Relaxed structures: Ca8AuBi5

The amount of Na in Ca8AuBi5 was varied, by putting it in place of one Ca atom (site 1 of 2) in cells of 28 and 14 atoms. In each cell the atoms and the lattice relaxed.

Ca8AuBi5 (I-4), relaxed in r2SCAN+SOC:
{"group": "I-4", "cell": {"a": 9.571, "c": 9.588}, "sites": [["Au", "2a", 0, 0, 0], ["Bi", "2d", 0, 0.5, 0.75], ["Bi", "8g", 0.131, 0.7493, 0.3675], ["Ca", "8g", 0.0702, 0.6751, 0.0472], ["Ca", "8g", 0.0766, 0.8191, 0.6874]]}

Ca8AuBi5 (I-4), relaxed in HSE06:
{"group": "I-4", "cell": {"a": 9.617, "c": 9.628}, "sites": [["Au", "2a", 0, 0, 0], ["Bi", "2d", 0, 0.5, 0.75], ["Bi", "8g", 0.1322, 0.7488, 0.3664], ["Ca", "8g", 0.0718, 0.6719, 0.047], ["Ca", "8g", 0.0768, 0.8184, 0.6853]]}

Na substituting for Ca (site 1 of 2) in Ca8AuBi5 (I-4), 6.25% Na, relaxed in r2SCAN:
28
Lattice="-9.5929 0.035 -0.0321 0.0351 -9.5624 -0.0247 0.0323 0.0248 9.6025" pbc="T T T"
Au 0.018 -9.519 -0.004
Ca -0.652 -6.44 0.436
Ca -8.935 -3.037 0.356
Bi -7.18 -5.976 1.229
Bi -2.407 -3.514 1.269
Ca -4.043 -6.453 1.81
Ca -5.551 -2.99 1.782
Bi -4.745 -9.512 2.354
Ca -7.797 -8.771 3.011
Ca -1.719 -0.725 3.015
Bi -8.364 -2.326 3.403
Bi -1.232 -7.161 3.502
Ca -7.888 -5.361 4.292
Ca -1.661 -4.106 4.334
Au -4.738 -4.972 4.785
Na -5.348 -1.819 5.17
Ca -4.136 -8.023 5.253
Bi -7.225 -8.164 6.09
Bi -2.268 -1.285 6.118
Ca -8.658 -1.642 6.468
Ca -0.76 -7.824 6.574
Bi -9.55 -4.7 7.135
Ca -6.472 -5.431 7.765
Ca -3.035 -3.99 7.801
Bi -3.503 -7.127 8.298
Bi -5.988 -2.297 8.284
Ca -6.415 -8.822 9.133
Ca -3.088 -0.623 9.151

Na substituting for Ca (site 1 of 2) in Ca8AuBi5 (I-4), 6.25% Na, relaxed in PBEsol:
28
Lattice="-9.4815 0.0376 -0.0338 0.0377 -9.4584 -0.0356 0.034 0.0357 9.4924" pbc="T T T"
Au 0.022 -9.417 -0.035
Ca -8.83 -2.989 0.329
Ca -0.642 -6.38 0.414
Bi -7.097 -5.888 1.2
Bi -2.371 -3.483 1.249
Ca -3.995 -6.364 1.805
Ca -5.482 -2.973 1.777
Bi -4.688 -9.405 2.31
Ca -7.721 -8.657 2.947
Ca -1.684 -0.712 2.959
Bi -8.279 -2.29 3.356
Bi -1.203 -7.077 3.46
Ca -7.782 -5.287 4.241
Ca -1.659 -4.061 4.293
Au -4.679 -4.931 4.743
Na -5.3 -1.799 5.092
Ca -4.074 -7.929 5.181
Bi -7.129 -8.074 6.005
Bi -2.242 -1.257 6.043
Ca -8.559 -1.603 6.405
Ca -0.744 -7.746 6.516
Bi -9.433 -4.641 7.045
Ca -6.373 -5.36 7.644
Ca -3.009 -3.935 7.692
Bi -3.472 -7.037 8.202
Bi -5.899 -2.254 8.187
Ca -6.354 -8.716 9.029
Ca -3.035 -0.602 9.053

Na substituting for Ca (site 1 of 2) in Ca8AuBi5 (I-4), 6.25% Na, relaxed in r2SCAN+SOC:
28
Lattice="-9.5796 0.0402 -0.0251 0.0403 -9.565 -0.0195 0.0253 0.0196 9.5745" pbc="T T T"
Au 0.03 -9.528 0.017
Ca -0.647 -6.46 0.441
Ca -8.918 -3.023 0.373
Bi -7.166 -5.989 1.226
Bi -2.402 -3.505 1.26
Ca -4.037 -6.445 1.821
Ca -5.534 -2.992 1.817
Bi -4.731 -9.509 2.339
Ca -7.784 -8.789 2.989
Ca -1.71 -0.716 2.99
Bi -8.351 -2.338 3.421
Bi -1.223 -7.155 3.506
Ca -7.867 -5.374 4.289
Ca -1.676 -4.102 4.325
Au -4.736 -4.959 4.76
Ca -4.118 -7.998 5.236
Na -5.364 -1.795 5.191
Bi -7.195 -8.187 6.054
Bi -2.292 -1.266 6.078
Ca -8.677 -1.649 6.476
Ca -0.733 -7.833 6.57
Bi 0.035 -4.745 7.161
Ca -6.468 -5.444 7.738
Ca -3.04 -3.988 7.768
Bi -3.5 -7.123 8.285
Bi -5.992 -2.319 8.291
Ca -6.422 -8.84 9.098
Ca -3.072 -0.616 9.116

Na substituting for Ca (site 1 of 2) in Ca8AuBi5 (I-4), 6.25% Na, relaxed in HSE06:
28
Lattice="-9.6376 0.0108 -0.0372 0.0111 -9.5844 -0.0258 0.0376 0.026 9.6288" pbc="T T T"
Au -0.006 -9.541 -0.017
Ca -8.979 -3.076 0.346
Ca -0.674 -6.446 0.435
Bi -7.225 -6.022 1.234
Bi -2.43 -3.515 1.276
Ca -4.071 -6.485 1.804
Ca -5.591 -3.003 1.773
Bi -4.789 -9.546 2.366
Ca -7.853 -8.819 3.027
Ca -1.722 -0.728 3.028
Bi -8.41 -2.362 3.401
Bi -1.258 -7.175 3.506
Ca -7.954 -5.403 4.295
Ca -1.662 -4.11 4.341
Au -4.77 -4.99 4.807
Na -5.376 -1.828 5.175
Ca -4.172 -8.069 5.265
Bi -7.281 -8.181 6.111
Bi -2.273 -1.307 6.142
Ca -8.687 -1.669 6.473
Ca -0.791 -7.843 6.582
Bi -9.603 -4.734 7.149
Ca -6.509 -5.451 7.796
Ca -3.06 -4.01 7.835
Bi -3.53 -7.154 8.311
Bi -6.018 -2.309 8.292
Ca -6.443 -8.849 9.152
Ca -3.116 -0.64 9.174

Na substituting for Ca (site 1 of 2) in Ca8AuBi5 (I-4), 12.5% Na, relaxed in r2SCAN:
14
Lattice="-4.7676 4.7797 4.8018 4.8622 -4.6997 4.8143 4.7902 4.7239 -4.7226" pbc="T T T"
Ca 3.106 4.064 -1.729
Bi 5.991 2.414 -1.273
Ca 3.099 0.677 -0.381
Ca 0.612 6.328 0.498
Bi 2.539 3.473 1.375
Ca 5.76 3.131 1.851
Bi 4.86 0.085 2.437
Ca 1.789 0.792 3.154
Bi -1.188 2.443 3.54
Ca 1.72 4.18 4.397
Au 4.873 4.633 4.712
Na 4.31 -1.788 5.244
Bi 2.362 1.438 6.214
Ca -0.79 1.789 6.664

Na substituting for Ca (site 1 of 2) in Ca8AuBi5 (I-4), 12.5% Na, relaxed in PBEsol:
14
Lattice="-4.6934 4.791 4.7603 4.8457 -4.624 4.745 4.6873 4.6194 -4.5949" pbc="T T T"
Ca 3.077 4.026 -1.721
Bi 5.882 2.384 -1.203
Ca 3.008 0.656 -0.299
Ca 0.597 6.226 0.566
Bi 2.506 3.475 1.386
Ca 5.684 3.112 1.91
Bi 4.829 0.081 2.44
Ca 1.807 0.838 3.18
Bi -1.141 2.486 3.51
Ca 1.707 4.19 4.39
Au 4.803 4.565 4.695
Na 4.299 -1.794 5.154
Bi 2.372 1.477 6.203
Ca -0.747 1.821 6.613

Na substituting for Ca (site 1 of 2) in Ca8AuBi5 (I-4), 12.5% Na, relaxed in r2SCAN+SOC:
14
Lattice="-4.7888 4.8172 4.778 4.8543 -4.7796 4.8039 4.7343 4.7256 -4.7406" pbc="T T T"
Ca 3.043 4.05 -1.777
Bi 5.954 2.384 -1.275
Ca 3.068 0.654 -0.415
Ca 0.579 6.342 0.469
Bi 2.459 3.498 1.319
Ca 5.649 3.094 1.839
Bi 4.814 0.037 2.394
Ca 1.754 0.769 3.06
Bi -1.219 2.433 3.539
Ca 1.683 4.166 4.356
Au 4.811 4.589 4.783
Na 4.238 -1.824 5.243
Bi 2.347 1.361 6.124
Ca -0.771 1.772 6.655

Na substituting for Ca (site 1 of 2) in Ca8AuBi5 (I-4), 12.5% Na, relaxed in HSE06:
14
Lattice="-4.7807 4.7697 4.8111 4.8713 -4.6973 4.8268 4.8317 4.7503 -4.7398" pbc="T T T"
Ca 3.138 4.084 -1.726
Bi 6.027 2.426 -1.289
Ca 3.134 0.69 -0.394
Ca 0.626 6.338 0.49
Bi 2.576 3.458 1.385
Ca 5.823 3.153 1.835
Bi 4.88 0.104 2.443
Ca 1.784 0.783 3.163
Bi -1.19 2.44 3.539
Ca 1.73 4.18 4.402
Au 4.911 4.668 4.739
Na 4.328 -1.762 5.255
Bi 2.367 1.456 6.231
Ca -0.805 1.784 6.667
